Relaxed structures: GaAlN2

The crystal structure of GaAlN2 was changed from Cm to P3m1 or P-4m2. The composition was held, and the atoms and the lattice relaxed within each structure's symmetry.

GaAlN2 (Cm), relaxed in PBE (VASP):
{"group": "Cm", "cell": {"a": 11.652, "b": 3.173, "c": 7.522, "beta": 105.01}, "sites": [["Al", "2a", 0.0533, 0, 0.6019], ["Al", "2a", 0.1084, 0, 0.2181], ["Al", "2a", 0.3889, 0, 0.2726], ["Ga", "2a", 0.2185, 0.5, 0.9403], ["Ga", "2a", 0.2752, 0.5, 0.5465], ["Ga", "2a", 0.4427, 0, 0.8831], ["N", "2a", 0.0935, 0.5, 0.0742], ["N", "2a", 0.1451, 0.5, 0.6721], ["N", "2a", 0.2606, 0, 0.3889], ["N", "2a", 0.3176, 0, 0.0147], ["N", "2a", 0.4304, 0.5, 0.727], ["N", "2a", 0.4831, 0.5, 0.3423]]}
